Monoclinic YAl2InN4 from first principles

YAl2InN4 was built from YSc2InN4 (P2/m; itself made from ScN by substitution) by replacing Sc by Al.

Structure relaxed by PBEsol in a DFT program. Also run on that structure: the hybrid HSE06. Relaxed separately: the machine-learned potential PET-OMAD-S+D3(BJ) and r2SCAN.

Computing times, on virtual CPUs of a shared Intel Xeon (Granite Rapids) server
Method | k-points | One run
PBEsol | 5×7×5 | 26 s on 1 CPU
r2SCAN | 5×7×5 | 22 s on 1 CPU
HSE06 | 3×4×3 | 50 s on 1 CPU
PET-OMAD-S+D3(BJ) | n/a | under 1 s on 1 CPU
One run is the wall time to compute the 8-atom cell from scratch, at fixed geometry with those k-points, plus any analysis of its bands, orbitals and charges, which differs between methods.

In PBEsol, the valence edge lies off the points of symmetry and was only roughly located, which at times puts the hole mass 10% or more off.

The crystal is monoclinic (P2/m). Its primitive cell in fractional coordinates:
a, b, c = 5.442, 3.146, 5.343 Å; α, β, γ = 90°, 108.72°, 90°
N 0.7885 0 0.256
N 0.2115 0 0.744
N 0.2171 0.5 0.2366
N 0.7829 0.5 0.7634
Al 0 0 0
Al 0 0.5 0.5
Y 0.5 0 0.5
In 0.5 0.5 0

Y has 6 N at 2.33 to 2.34 Å; Al has 6 N at 2.05 to 2.13 Å; In has 6 N at 2.28 to 2.33 Å.

Band gap (eV): PBEsol gives 1.40, HSE06 gives 2.63, r2SCAN gives 1.98
Formation energy (eV/atom): PBEsol gives −0.930, PET-OMAD-S+D3(BJ) gives −1.092, r2SCAN gives −1.004
Volume per atom (Å³): PBEsol gives 10.83, PET-OMAD-S+D3(BJ) gives 10.54, r2SCAN gives 10.90
Mean static permittivity: PBEsol gives 33.4
Bulk modulus (GPa): PBEsol gives 205, PET-OMAD-S+D3(BJ) gives 198
Harmonic-mean electron mass (m_e): PBEsol gives 0.305
Harmonic-mean hole mass (m_e): PBEsol gives 0.58, r2SCAN gives 0.62
Long-wavelength refractive index: PBEsol gives 2.83

In PBEsol the gap is indirect; the valence edge is mainly N p; the conduction edge is mainly In s and Al s.

At 0 K, PBEsol finds no imaginary vibration at the zone centre.